Relaxed structures: Au8InSn2

Films of Au8InSn2 with (001) faces were cut to different thicknesses. Each has the bulk's composition, and bare surfaces. Indices refer to the conventional cell of the ordered crystal (C2/m). The in-plane lattice was held at the bulk's, and all atoms relaxed.

The (001) surface of Au8InSn2 (C2/m), 6.4 Å film, relaxed in PBEsol:
11
Lattice="4.1368 0 0 -2.0684 7.5424 0 0 0 18.7679" pbc="T T F"
Au 2.068 5.055 6.769
Sn 2.068 1.992 7.127
Au 0 6.734 7.59
Au 0 3.728 8.007
Au 0 0.92 8.767
In 2.068 5.711 9.384
Au 2.068 2.96 10.001
Au 2.068 0.152 10.761
Au 0 4.689 11.178
Sn 0 1.889 11.641
Au 2.068 6.368 11.999

The (001) surface of Au8InSn2 (C2/m), 12.9 Å film, relaxed in PBEsol:
22
Lattice="4.1368 0 0 -2.0684 7.5424 0 0 0 25.2121" pbc="T T F"
Sn 2.068 1.634 6.818
Au 2.068 4.765 6.913
Au 0 6.4 7.497
Au 0 3.287 7.858
Au 0 0.454 8.528
Au 2.068 2.373 9.646
In 2.068 5.25 9.596
Au 0 7.105 10.461
Au 0 4.4 11.259
Sn 0 1.567 11.372
Au 2.068 6.459 12.436
Au 2.068 3.133 12.776
Sn 2.068 0.483 13.84
Au 0 5.192 13.953
Au 0 2.487 14.751
In 2.068 4.342 15.616
Au 2.068 7.219 15.567
Au 2.068 1.596 16.685
Au 0 6.305 17.354
Au 0 3.192 17.715
Au 2.068 4.827 18.3
Sn 0 0.416 18.394

The (001) surface of Au8InSn2 (C2/m), 19.3 Å film, relaxed in PBEsol (doubtful: the cells may differ in a second way, such as a distortion that only some of them made, so their differences needn't come from the stated change):
33
Lattice="4.1368 0 0 -2.0684 7.5424 0 0 0 31.6563" pbc="T T F"
Sn 0 7.314 6.302
Au 2.068 3.173 6.856
Au 0 1.498 7.073
Au 0 4.765 7.4
Au 2.068 6.449 8.261
Au 2.068 0.993 9.015
In 2.068 3.856 9.56
Au 0 5.987 10.221
Sn 0 0.828 10.814
Au 0 3.493 11.379
Au 2.068 5.926 12.182
Au 2.068 3.008 13.123
Sn 2.068 0.205 13.423
Au 0 4.906 13.925
Au 0 2.105 14.857
Au 2.068 6.787 15.153
In 2.068 3.881 15.828
Au 2.068 0.974 16.503
Au 0 5.656 16.799
Au 0 2.855 17.731
Sn 0 0.014 18.233
Au 2.068 4.753 18.534
Au 2.068 1.836 19.475
Au 0 4.268 20.277
Sn 0 6.934 20.842
Au 0 1.774 21.435
In 2.068 3.905 22.097
Au 2.068 6.769 22.642
Au 2.068 1.312 23.395
Au 0 2.996 24.256
Au 0 6.263 24.584
Au 2.068 4.588 24.8
Sn 0 0.447 25.354
